Relaxed structures: CaZn3O4

Biaxial strain was applied to CaZn3O4 in the (010) plane. Positive strain is tensile. Indices refer to the conventional cell of the ordered crystal (Amm2). The atoms and the rest of the lattice relaxed, so that the only stress is the imposed one.

CaZn3O4 (Amm2), relaxed in LDA (SIESTA):
{"group": "Amm2", "cell": {"a": 3.351, "b": 7.689, "c": 8.048}, "sites": [["Ca", "2b", 0.5, 0, 0.8154], ["O", "2a", 0, 0, 0.3104], ["O", "2a", 0, 0, 0.6598], ["O", "4e", 0.5, 0.1933, 0.0186], ["Zn", "2b", 0.5, 0, 0.1862], ["Zn", "4d", 0, 0.1807, 0.4955]]}

CaZn3O4 (Amm2), -2% biaxial strain in the (010) plane, relaxed in r2SCAN (VASP):
{"group": "Amm2", "cell": {"a": 3.314, "b": 8.03, "c": 8.091}, "sites": [["Ca", "2b", 0.5, 0, 0.8181], ["O", "2a", 0, 0, 0.3127], ["O", "2a", 0, 0, 0.6556], ["O", "4e", 0.5, 0.1918, 0.0194], ["Zn", "2b", 0.5, 0, 0.1846], ["Zn", "4d", 0, 0.1786, 0.4951]]}

CaZn3O4 (Amm2), -2% biaxial strain in the (010) plane, relaxed in PBEsol (VASP):
{"group": "Amm2", "cell": {"a": 3.3, "b": 8.034, "c": 8.066}, "sites": [["Ca", "2b", 0.5, 0, 0.8185], ["O", "2a", 0, 0, 0.3133], ["O", "2a", 0, 0, 0.6562], ["O", "4e", 0.5, 0.1911, 0.0186], ["Zn", "2b", 0.5, 0, 0.1841], ["Zn", "4d", 0, 0.1788, 0.4954]]}

CaZn3O4 (Amm2), -2% biaxial strain in the (010) plane, relaxed in LDA (SIESTA):
{"group": "Amm2", "cell": {"a": 3.284, "b": 7.879, "c": 7.888}, "sites": [["Ca", "2b", 0.5, 0, 0.818], ["O", "2a", 0, 0, 0.3119], ["O", "2a", 0, 0, 0.657], ["O", "4e", 0.5, 0.1923, 0.0196], ["Zn", "2b", 0.5, 0, 0.185], ["Zn", "4d", 0, 0.18, 0.4945]]}

CaZn3O4 (Amm2), -1% biaxial strain in the (010) plane, relaxed in r2SCAN (VASP):
{"group": "Amm2", "cell": {"a": 3.348, "b": 7.943, "c": 8.174}, "sites": [["Ca", "2b", 0.5, 0, 0.8169], ["O", "2a", 0, 0, 0.312], ["O", "2a", 0, 0, 0.6568], ["O", "4e", 0.5, 0.1922, 0.019], ["Zn", "2b", 0.5, 0, 0.1851], ["Zn", "4d", 0, 0.179, 0.4956]]}

CaZn3O4 (Amm2), -1% biaxial strain in the (010) plane, relaxed in PBEsol (VASP):
{"group": "Amm2", "cell": {"a": 3.334, "b": 7.945, "c": 8.148}, "sites": [["Ca", "2b", 0.5, 0, 0.8172], ["O", "2a", 0, 0, 0.3126], ["O", "2a", 0, 0, 0.6575], ["O", "4e", 0.5, 0.1914, 0.0182], ["Zn", "2b", 0.5, 0, 0.1846], ["Zn", "4d", 0, 0.1791, 0.4959]]}

CaZn3O4 (Amm2), -1% biaxial strain in the (010) plane, relaxed in LDA (SIESTA):
{"group": "Amm2", "cell": {"a": 3.317, "b": 7.784, "c": 7.968}, "sites": [["Ca", "2b", 0.5, 0, 0.8167], ["O", "2a", 0, 0, 0.3112], ["O", "2a", 0, 0, 0.6584], ["O", "4e", 0.5, 0.1928, 0.0191], ["Zn", "2b", 0.5, 0, 0.1856], ["Zn", "4d", 0, 0.1803, 0.4949]]}

CaZn3O4 (Amm2), +1% biaxial strain in the (010) plane, relaxed in r2SCAN (VASP):
{"group": "Amm2", "cell": {"a": 3.416, "b": 7.766, "c": 8.339}, "sites": [["Ca", "2b", 0.5, 0, 0.8145], ["O", "2a", 0, 0, 0.3109], ["O", "2a", 0, 0, 0.6591], ["O", "4e", 0.5, 0.1932, 0.0184], ["Zn", "2b", 0.5, 0, 0.1859], ["Zn", "4d", 0, 0.1799, 0.4964]]}

CaZn3O4 (Amm2), +1% biaxial strain in the (010) plane, relaxed in PBEsol (VASP):
{"group": "Amm2", "cell": {"a": 3.401, "b": 7.765, "c": 8.313}, "sites": [["Ca", "2b", 0.5, 0, 0.8148], ["O", "2a", 0, 0, 0.3113], ["O", "2a", 0, 0, 0.66], ["O", "4e", 0.5, 0.1924, 0.0174], ["Zn", "2b", 0.5, 0, 0.1854], ["Zn", "4d", 0, 0.1799, 0.4968]]}

CaZn3O4 (Amm2), +1% biaxial strain in the (010) plane, relaxed in LDA (SIESTA):
{"group": "Amm2", "cell": {"a": 3.384, "b": 7.593, "c": 8.129}, "sites": [["Ca", "2b", 0.5, 0, 0.8142], ["O", "2a", 0, 0, 0.3098], ["O", "2a", 0, 0, 0.6612], ["O", "4e", 0.5, 0.1938, 0.0181], ["Zn", "2b", 0.5, 0, 0.1866], ["Zn", "4d", 0, 0.1811, 0.496]]}

CaZn3O4 (Amm2), +2% biaxial strain in the (010) plane, relaxed in r2SCAN (VASP):
{"group": "Amm2", "cell": {"a": 3.449, "b": 7.679, "c": 8.421}, "sites": [["Ca", "2b", 0.5, 0, 0.8133], ["O", "2a", 0, 0, 0.3105], ["O", "2a", 0, 0, 0.6603], ["O", "4e", 0.5, 0.1937, 0.0181], ["Zn", "2b", 0.5, 0, 0.1861], ["Zn", "4d", 0, 0.1802, 0.4969]]}

CaZn3O4 (Amm2), +2% biaxial strain in the (010) plane, relaxed in PBEsol (VASP):
{"group": "Amm2", "cell": {"a": 3.435, "b": 7.676, "c": 8.395}, "sites": [["Ca", "2b", 0.5, 0, 0.8136], ["O", "2a", 0, 0, 0.3107], ["O", "2a", 0, 0, 0.6612], ["O", "4e", 0.5, 0.1929, 0.0171], ["Zn", "2b", 0.5, 0, 0.1857], ["Zn", "4d", 0, 0.1803, 0.4973]]}

CaZn3O4 (Amm2), +2% biaxial strain in the (010) plane, relaxed in LDA (SIESTA):
{"group": "Amm2", "cell": {"a": 3.418, "b": 7.496, "c": 8.21}, "sites": [["Ca", "2b", 0.5, 0, 0.8129], ["O", "2a", 0, 0, 0.3091], ["O", "2a", 0, 0, 0.6626], ["O", "4e", 0.5, 0.1945, 0.0177], ["Zn", "2b", 0.5, 0, 0.187], ["Zn", "4d", 0, 0.1815, 0.4965]]}

CaZn3O4 (Amm2), +2% biaxial strain in the (010) plane, other dimensions held, relaxed in r2SCAN (VASP):
{"group": "Amm2", "cell": {"a": 3.449, "b": 7.854, "c": 8.421}, "sites": [["Ca", "2b", 0.5, 0, 0.8143], ["O", "2a", 0, 0, 0.3112], ["O", "2a", 0, 0, 0.659], ["O", "4e", 0.5, 0.193, 0.0178], ["Zn", "2b", 0.5, 0, 0.1854], ["Zn", "4d", 0, 0.1792, 0.4973]]}

CaZn3O4 (Amm2), +2% biaxial strain in the (010) plane, other dimensions held, relaxed in PBEsol (VASP):
{"group": "Amm2", "cell": {"a": 3.435, "b": 7.855, "c": 8.395}, "sites": [["Ca", "2b", 0.5, 0, 0.8146], ["O", "2a", 0, 0, 0.3116], ["O", "2a", 0, 0, 0.6598], ["O", "4e", 0.5, 0.1921, 0.0167], ["Zn", "2b", 0.5, 0, 0.1851], ["Zn", "4d", 0, 0.1793, 0.4977]]}

CaZn3O4 (Amm2), +2% biaxial strain in the (010) plane, other dimensions held, relaxed in LDA (SIESTA):
{"group": "Amm2", "cell": {"a": 3.418, "b": 7.689, "c": 8.21}, "sites": [["Ca", "2b", 0.5, 0, 0.8141], ["O", "2a", 0, 0, 0.3102], ["O", "2a", 0, 0, 0.6611], ["O", "4e", 0.5, 0.1935, 0.0174], ["Zn", "2b", 0.5, 0, 0.186], ["Zn", "4d", 0, 0.1802, 0.4969]]}
